W2MoPd3Si3 (I4mm)

W2MoPd3Si3 was derived from W2MoGe3Si3 (I4mm; itself made from WSi2 by substitution) by replacing Ge by Pd.

r2SCAN: meta-GGA DFT (VASP), gave the structure
PBEsol: plane-wave DFT (Quantum ESPRESSO), relaxed for itself
PET-MAD-S 1.6: machine-learned potential, relaxed for itself

Computing times, on virtual CPUs of a shared Intel Xeon server
Method | k-points | One run
r2SCAN (VASP) | 9×9×9 | not given
PBEsol (Quantum ESPRESSO) | 9×9×9 | 5.9 min on 8 CPUs
MS2 (VASP) | 9×9×9 | not given
PET-MAD-S 1.6 | n/a | under 1 s on 1 CPU
One run is the wall time to compute the 9-atom cell from scratch, at fixed geometry with those k-points, plus any analysis of its bands, orbitals and charges, which differs between methods.

A machine-learned potential finds that this structure, once disturbed, distorts and gains at least 59 meV per atom. The density of states is a broadened average over interpolated bands, and can be 20% or more from the value at the Fermi level itself.

The crystal is tetragonal (I4mm). Its primitive cell in extended XYZ format, in Å:
9
Lattice="-3.2208 0 0 0 -3.2208 0 -1.6104 1.6104 12.5342" pbc="T T T"
Si -3.221 0 5.633
Si -1.61 -1.61 6.96
Si -1.61 -1.61 9.623
Pd -3.221 0 2.827
Pd -3.221 0 11.074
Pd -1.61 -1.61 1.347
Mo -1.61 -1.61 4.411
W -3.221 0 0.009
W -3.221 0 8.253

At 0 K, PET-MAD-S 1.6 finds it unstable, with imaginary vibration in a supercell of 36 atoms (down to 77i cm⁻¹).

Formation energy (eV/atom): r2SCAN gives 0.013, PBEsol gives −0.100, PET-MAD-S 1.6 gives −0.064
Volume per atom (Å³): r2SCAN gives 14.45, PBEsol gives 14.24, PET-MAD-S 1.6 gives 14.23
Bulk modulus (GPa): PET-MAD-S 1.6 gives 214
Density of states at E_F (states/eV per atom): r2SCAN gives 0.82, PBEsol gives 0.85

It has no band gap in r2SCAN, and the states at the Fermi level are mainly W d and Pd d.